Crystal record: Sc3RuGaAl2Ge2 (Amm2)

The starting structure is a calculated one from the Open Quantum Materials Database.

Method
Our DFT code relaxed the cell in r2SCAN, with our DFT code's soft PAW datasets, plane waves to 500 eV, Gaussian smearing of 0.1 eV. A copy was also relaxed with PBEsol (our DFT code), the machine-learned potential PET-OMat-S and LDA (GPAW).

Computing times, on virtual CPUs of a shared AMD EPYC server
Method | k-points | One run
r2SCAN (our DFT code) | 8×5×5 | 88 s on 1 CPU
PBEsol (our DFT code) | 8×5×5 | 60 s on 1 CPU
LDA (GPAW) | 8×5×5 | not given
MN15-L (VASP) | 8×5×5 | not given
rSCAN (GPAW) | 8×5×5 | not given
HSE06 (our DFT code) | 8×5×5 | 2.1 min on 4 CPUs
PET-OMat-S | n/a | under 1 s on 1 CPU
One run is the wall time to compute the 9-atom cell from scratch, at fixed geometry with those k-points, plus any analysis of its bands, orbitals and charges, which differs between methods.

The density of states is a broadened average over interpolated bands, and can be 20% or more from the value at the Fermi level itself.

Structure
The crystal is orthorhombic (Amm2). Its primitive cell in POSCAR format:
Sc3RuGaAl2Ge2
1.0
4.0812 0 0
0 5.743 3.336
0 -5.743 3.336
Al Sc Ga Ge Ru
2 3 1 2 1
Direct
0.5 0.8157 0.5836
0.5 0.5836 0.8157
0 0.0001 0.0001
0 0.5804 0.1626
0 0.1626 0.5804
0.5 0.3442 0.3442
0.5 0.2482 0.912
0.5 0.912 0.2482
0 0.5859 0.5859

Properties
Property | r2SCAN | PBEsol | PET-OMat-S | LDA
Formation energy (eV/atom) | −0.839 | −0.793 | −0.744 | −0.809
Volume per atom (Å³) | 17.38 | 17.05 | 17.68 | 16.60
Bulk modulus (GPa) | n/a | 111 | 100 | n/a
Density of states at E_F (states/eV per atom) | 0.23 | 0.28 | n/a | 0.29
Shear modulus (GPa) | n/a | 74 | 64 | n/a
Debye temperature from elasticity (K) | n/a | 472 | 443 | n/a
Highest phonon at Γ (cm⁻¹) | n/a | 375 | 351 | n/a

It has no band gap in r2SCAN. It has none in HSE06 either.

Stability
At 0 K, r2SCAN finds no imaginary vibration in a supercell of 108 atoms.